Relaxed structures: Ba2LaRuO6

In Ba2LaRuO6, a fraction x of the Ba atoms was replaced by Sr. Every composition used one cell of 10 atoms with 2 of these sites, and the atoms and the lattice relaxed.

Ba2LaRuO6 (R-3), spin-polarized, not the ground state, relaxed in LDA (VASP):
{"group": "R-3", "cell": {"a": 6.004, "c": 14.343}, "sites": [["Ba", "6c", 0, 0, 0.2528], ["La", "3a", 0, 0, 0], ["O", "18f", 0.034, 0.4649, 0.2442], ["Ru", "3b", 0, 0, 0.5]]}

Ba2LaRuO6 (R-3), spin-polarized, not the ground state, relaxed in GAM (VASP):
{"group": "R-3", "cell": {"a": 6.166, "c": 14.869}, "sites": [["Ba", "6c", 0, 0, 0.2523], ["La", "3a", 0, 0, 0], ["O", "18f", 0.0325, 0.4666, 0.2438], ["Ru", "3b", 0, 0, 0.5]]}

Ba2LaRuO6 (R-3), spin-polarized, not the ground state, relaxed in PBE0 (our DFT code):
{"group": "R-3", "cell": {"a": 6.061, "c": 14.636}, "sites": [["Ba", "6c", 0, 0, 0.2521], ["La", "3a", 0, 0, 0], ["O", "18f", 0.0342, 0.4726, 0.2432], ["Ru", "3b", 0, 0, 0.5]]}

BaSrLaRuO6 (R3), spin-polarized, not the ground state, relaxed in HSE06 (our DFT code):
{"group": "R3", "cell": {"a": 6.042, "c": 14.338}, "sites": [["Ba", "3a", 0, 0, 0.7474], ["La", "3a", 0, 0, 0], ["O", "9b", 0.0385, 0.4437, 0.2433], ["O", "9b", 0.1278, 0.7534, 0.0859], ["Ru", "3a", 0, 0, 0.4999], ["Sr", "3a", 0, 0, 0.2652]]}

BaSrLaRuO6 (R3), spin-polarized, not the ground state, relaxed in r2SCAN (our DFT code):
{"group": "R3", "cell": {"a": 6.067, "c": 14.359}, "sites": [["Ba", "3a", 0, 0, 0.7475], ["La", "3a", 0, 0, 0.9998], ["O", "9b", 0.0379, 0.4418, 0.2437], ["O", "9b", 0.1271, 0.7537, 0.0858], ["Ru", "3a", 0, 0, 0.4999], ["Sr", "3a", 0, 0, 0.2642]]}

BaSrLaRuO6 (R3), spin-polarized, not the ground state, relaxed in LDA (VASP):
{"group": "R3", "cell": {"a": 5.988, "c": 14.059}, "sites": [["Ba", "3a", 0, 0, 0.7469], ["La", "3a", 0, 0, 0.9995], ["O", "9b", 0.0383, 0.4384, 0.2445], ["O", "9b", 0.1233, 0.7499, 0.0852], ["Ru", "3a", 0, 0, 0.5], ["Sr", "3a", 0, 0, 0.2646]]}

BaSrLaRuO6 (R3), spin-polarized, not the ground state, relaxed in GAM (VASP):
{"group": "R3", "cell": {"a": 6.138, "c": 14.592}, "sites": [["Ba", "3a", 0, 0, 0.7483], ["La", "3a", 0, 0, 0.0006], ["O", "9b", 0.0363, 0.4392, 0.2434], ["O", "9b", 0.1242, 0.7518, 0.0851], ["Ru", "3a", 0, 0, 0.5001], ["Sr", "3a", 0, 0, 0.2656]]}

BaSrLaRuO6 (R3), spin-polarized, not the ground state, relaxed in PBE0 (our DFT code):
{"group": "R3", "cell": {"a": 6.043, "c": 14.336}, "sites": [["Ba", "3a", 0, 0, 0.7474], ["La", "3a", 0, 0, 0], ["O", "9b", 0.0386, 0.4437, 0.2433], ["O", "9b", 0.1279, 0.7535, 0.0859], ["Ru", "3a", 0, 0, 0.4999], ["Sr", "3a", 0, 0, 0.2651]]}

Sr2LaRuO6 (R-3), spin-polarized, not the ground state, relaxed in HSE06 (our DFT code):
{"group": "R-3", "cell": {"a": 6.004, "c": 14.089}, "sites": [["La", "3a", 0, 0, 0], ["O", "18f", 0.0434, 0.4379, 0.2467], ["Ru", "3b", 0, 0, 0.5], ["Sr", "6c", 0, 0, 0.2636]]}

Sr2LaRuO6 (R-3), spin-polarized, not the ground state, relaxed in GAM (VASP):
{"group": "R-3", "cell": {"a": 6.094, "c": 14.336}, "sites": [["La", "3a", 0, 0, 0], ["O", "18f", 0.041, 0.4347, 0.2471], ["Ru", "3b", 0, 0, 0.5], ["Sr", "6c", 0, 0, 0.2631]]}

Sr2LaRuO6 (R-3), spin-polarized, not the ground state, relaxed in PBE0 (our DFT code):
{"group": "R-3", "cell": {"a": 6.004, "c": 14.086}, "sites": [["La", "3a", 0, 0, 0], ["O", "18f", 0.0435, 0.4379, 0.2467], ["Ru", "3b", 0, 0, 0.5], ["Sr", "6c", 0, 0, 0.2636]]}
